Crystal record: RuMoCN (P3m1)

RuMoCN was modelled from CrMoCN (P3m1; itself made from MoN by substitution) by replacing Cr by Ru.

The geometry is from PBE (420 eV cutoff) under symmetry constraints. Values from the machine-learned potential PET-OMat-S and r2SCAN follow a separate relaxation.

Computing times, on virtual CPUs of a shared Intel Xeon (Granite Rapids) server
Method | k-points | One run
PBE | 16×16×7 | 68 s on 1 CPU
r2SCAN | 16×16×7 | 82 s on 1 CPU
PET-OMat-S | n/a | under 1 s on 1 CPU
One run is the wall time to compute the 4-atom cell from scratch, at fixed geometry with those k-points, plus any analysis of its bands, orbitals and charges, which differs between methods.

The density of states is a broadened average over interpolated bands, and can be 20% or more from the value at the Fermi level itself. The formation energy's elemental references include diamond-cubic C. The Fermi velocity is from interpolated bands, which at times puts it 10 to 20% too low.

The crystal is trigonal (P3m1). Its primitive cell in JSON:
{"lattice_angstrom": [[2.8954, 0.0, 0.0], [-1.4477, 2.5075, 0.0], [0.0, 0.0, 5.6622]], "species": ["C", "N", "Ru", "Mo"], "fractional": [[0.0, 0.0, 0.2647], [0.6667, 0.3333, 0.7713], [0.3333, 0.6667, 0.4727], [0.3333, 0.6667, 0.9914]]}

Property | Method and value
Formation energy (eV/atom) | PBE gives 0.128, PET-OMat-S gives 0.083, r2SCAN gives 0.071
Volume per atom (Å³) | PBE gives 10.28, PET-OMat-S gives 10.36, r2SCAN gives 10.18
Bulk modulus (GPa) | PET-OMat-S gives 214
Density of states at E_F (states/eV per atom) | PBE gives 0.63, r2SCAN gives 0.59
Highest phonon at Γ (cm⁻¹) | PBE gives 626, PET-OMat-S gives 611
Mean Fermi velocity (10⁵ m/s) | PBE gives 3.4, r2SCAN gives 3.5

It has no band gap in PBE, and the states at the Fermi level are mainly Ru d and Mo d.

At 0 K, PBE finds no imaginary vibration at the zone centre. In PBE it is unstable against its elements.